Relaxed structures: MgTaN2

In MgTaN2, one N atom in 16 was replaced by C or O. All runs used one cell of 32 atoms, in which the atoms and the lattice relaxed.

MgTaN2 (I41/amd), relaxed in r2SCAN:
{"group": "I4_1/amd", "origin": 2, "cell": {"a": 4.287, "c": 8.846}, "sites": [["Mg", "4a", 0, 0.25, 0.875], ["N", "8e", 0, 0.25, 0.1236], ["Ta", "4b", 0, 0.25, 0.375]]}

MgTaN2 (I41/amd), relaxed in PBEsol:
{"group": "I4_1/amd", "origin": 2, "cell": {"a": 4.279, "c": 8.804}, "sites": [["Mg", "4a", 0, 0.25, 0.875], ["N", "8e", 0, 0.25, 0.1237], ["Ta", "4b", 0, 0.25, 0.375]]}

MgTaN2 (I41/amd), relaxed in HSE06:
{"group": "I4_1/amd", "origin": 2, "cell": {"a": 4.273, "c": 8.838}, "sites": [["Mg", "4a", 0, 0.25, 0.875], ["N", "8e", 0, 0.25, 0.1236], ["Ta", "4b", 0, 0.25, 0.375]]}

C substituting for N in MgTaN2 (I41/amd), 1 in 16, relaxed in r2SCAN:
32
Lattice="4.3133 4.2923 0 -4.3133 4.2923 0 0 -4.2923 8.8569" pbc="T T T"
Mg -2.157 2.146 0.003
N 0 2.136 0.027
Mg 2.157 2.146 0.003
N 0 6.449 0.027
N 0 0 2.203
N -2.157 2.146 2.21
N 2.157 2.146 2.21
Ta 0 2.159 2.248
Mg -2.156 4.292 2.203
N 0 4.292 2.219
Mg 2.156 4.292 2.203
Ta 0 6.425 2.248
Mg 0 0 4.426
Ta -2.157 2.146 4.407
Ta 2.157 2.146 4.407
N 0 2.156 4.422
N -2.144 4.292 4.416
N 2.144 4.292 4.416
N 0 6.428 4.422
Mg 0 4.292 4.477
Mg 0 -2.186 6.632
C 0 0 6.621
N -2.157 2.146 6.636
N 2.157 2.146 6.636
Mg 0 2.186 6.632
Ta -2.07 0 6.67
Ta 2.07 0 6.67
N 0 4.292 6.684
Ta 0 0 8.804
Ta 0 4.292 8.819
N -2.175 0 8.855
N 2.175 0 8.855

C substituting for N in MgTaN2 (I41/amd), 1 in 16, relaxed in HSE06:
32
Lattice="4.3087 4.2768 0 -4.3087 4.2768 0 0 -4.2768 8.8595" pbc="T T T"
Mg -2.154 2.138 0.015
Mg 2.154 2.138 0.015
N 0 2.128 0.061
N 0 6.425 0.061
N 0 0 2.184
N -2.154 2.138 2.215
N 2.154 2.138 2.215
Mg -2.152 4.277 2.189
N 0 4.277 2.194
Mg 2.152 4.277 2.189
Ta 0 2.153 2.287
Ta 0 6.4 2.287
Mg 0 0 4.428
Ta -2.154 2.138 4.396
Ta 2.154 2.138 4.396
N 0 2.152 4.428
N -2.138 4.277 4.412
N 2.138 4.277 4.412
N 0 6.402 4.428
Mg 0 4.277 4.496
Mg 0 -2.181 6.623
C 0 0 6.593
N -2.154 2.138 6.643
N 2.154 2.138 6.643
Mg 0 2.181 6.623
Ta -2.046 0 6.683
Ta 2.046 0 6.683
N 0 4.277 6.711
N -2.187 0 8.849
Ta 0 0 8.76
N 2.187 0 8.849
Ta 0 4.277 8.786

O substituting for N in MgTaN2 (I41/amd), 1 in 16, relaxed in r2SCAN:
32
Lattice="4.3085 4.281 0 -4.3085 4.281 0 0 -4.281 8.8335" pbc="T T T"
Mg -2.154 2.141 0.004
Mg 2.154 2.141 0.004
N -2.109 4.281 0.001
N 2.109 4.281 0.001
Ta 0 4.281 0.123
N 0 0 2.219
N -2.154 2.141 2.19
Ta 0 2.126 2.21
N 2.154 2.141 2.19
Mg -2.172 4.281 2.207
N 0 4.281 2.236
Mg 2.172 4.281 2.207
Ta 0 6.436 2.21
N -2.147 0 4.408
Mg 0 0 4.394
N 2.147 0 4.408
Ta -2.154 2.141 4.415
Ta 2.154 2.141 4.415
Mg 0 4.281 4.372
N 0 -2.124 4.451
N 0 2.124 4.451
Mg 0 -2.08 6.63
Ta -2.298 0 6.624
O 0 0 6.622
Ta 2.298 0 6.624
N -2.154 2.141 6.643
Mg 0 2.08 6.63
N 2.154 2.141 6.643
N 0 4.281 6.555
N 0 -2.144 8.813
N 0 2.144 8.813
Ta 0 4.281 8.792

O substituting for N in MgTaN2 (I41/amd), 1 in 16, relaxed in PBEsol:
32
Lattice="4.2968 4.2738 0 -4.2968 4.2738 0 0 -4.2738 8.7907" pbc="T T T"
Mg -2.148 2.137 0.004
Mg 2.148 2.137 0.004
N -2.114 4.274 0.004
N 2.114 4.274 0.004
Ta 0 4.274 0.107
N 0 0 2.217
N -2.148 2.137 2.182
Ta 0 2.112 2.196
N 2.148 2.137 2.182
Mg -2.158 4.274 2.197
N 0 4.274 2.212
Mg 2.158 4.274 2.197
Ta 0 6.436 2.196
Mg 0 4.274 4.349
N 0 -2.123 4.426
N -2.141 0 4.388
Mg 0 0 4.375
N 2.141 0 4.388
Ta -2.148 2.137 4.397
N 0 2.123 4.426
Ta 2.148 2.137 4.397
N 0 4.274 6.535
Mg 0 -2.088 6.598
Ta -2.282 0 6.587
O 0 0 6.582
Ta 2.282 0 6.587
N -2.148 2.137 6.61
Mg 0 2.088 6.598
N 2.148 2.137 6.61
N 0 -2.132 8.77
N 0 2.132 8.77
Ta 0 4.274 8.767

O substituting for N in MgTaN2 (I41/amd), 1 in 16, relaxed in HSE06:
32
Lattice="4.2944 4.2686 0 -4.2944 4.2686 0 0 -4.2686 8.8223" pbc="T T T"
Mg -2.147 2.134 0.006
Mg 2.147 2.134 0.006
Ta 0 4.269 0.13
N 0 0 2.189
N -2.147 2.134 2.187
N 2.147 2.134 2.187
Ta 0 2.154 2.206
Mg -2.182 4.269 2.202
Mg 2.182 4.269 2.202
Ta 0 6.384 2.206
N 0 4.269 2.261
N 0 -2.115 4.448
N -2.138 0 4.401
Mg 0 0 4.366
N 2.138 0 4.401
Ta -2.147 2.134 4.41
N 0 2.115 4.448
Ta 2.147 2.134 4.41
Mg 0 4.269 4.376
N 0 4.269 6.545
Mg 0 -2.07 6.624
Ta -2.288 0 6.612
O 0 0 6.626
Ta 2.288 0 6.612
N -2.147 2.134 6.636
Mg 0 2.07 6.624
N 2.147 2.134 6.636
N 0 -2.158 8.809
N -2.094 0 8.817
N 2.094 0 8.817
N 0 2.158 8.809
Ta 0 4.269 8.769
